Relaxed structures: FeCo3

In FeCo3, every Fe atom was replaced by Mn, Ta or W. Each began in the structure of FeCo3, and the atoms and the lattice relaxed within its symmetry.

FeCo3 (Pm-3m), spin-polarized, relaxed in optB88-vdW (VASP):
{"group": "Pm-3m", "cell": {"a": 3.527}, "sites": [["Co", "3c", 0, 0.5, 0.5], ["Fe", "1a", 0, 0, 0]]}

FeCo3 (Pm-3m), spin-polarized, relaxed in r2SCAN+rVV10 (our DFT code):
{"group": "Pm-3m", "cell": {"a": 3.524}, "sites": [["Co", "3c", 0, 0.5, 0.5], ["Fe", "1a", 0, 0, 0]]}

WCo3 (Pm-3m), spin-polarized, relaxed in PBEsol (our DFT code):
{"group": "Pm-3m", "cell": {"a": 3.55}, "sites": [["Co", "3c", 0, 0.5, 0.5], ["W", "1a", 0, 0, 0]]}

WCo3 (Pm-3m), spin-polarized, relaxed in optB88-vdW (VASP):
{"group": "Pm-3m", "cell": {"a": 3.589}, "sites": [["Co", "3c", 0, 0.5, 0.5], ["W", "1a", 0, 0, 0]]}

WCo3 (Pm-3m), spin-polarized, relaxed in r2SCAN+rVV10 (our DFT code):
{"group": "Pm-3m", "cell": {"a": 3.555}, "sites": [["Co", "3c", 0, 0.5, 0.5], ["W", "1a", 0, 0, 0]]}

TaCo3 (Pm-3m), held on the lattice of FeCo3, spin-polarized, relaxed in PBEsol (our DFT code):
{"group": "Pm-3m", "cell": {"a": 3.487}, "sites": [["Co", "3c", 0, 0.5, 0.5], ["Ta", "1a", 0, 0, 0]]}
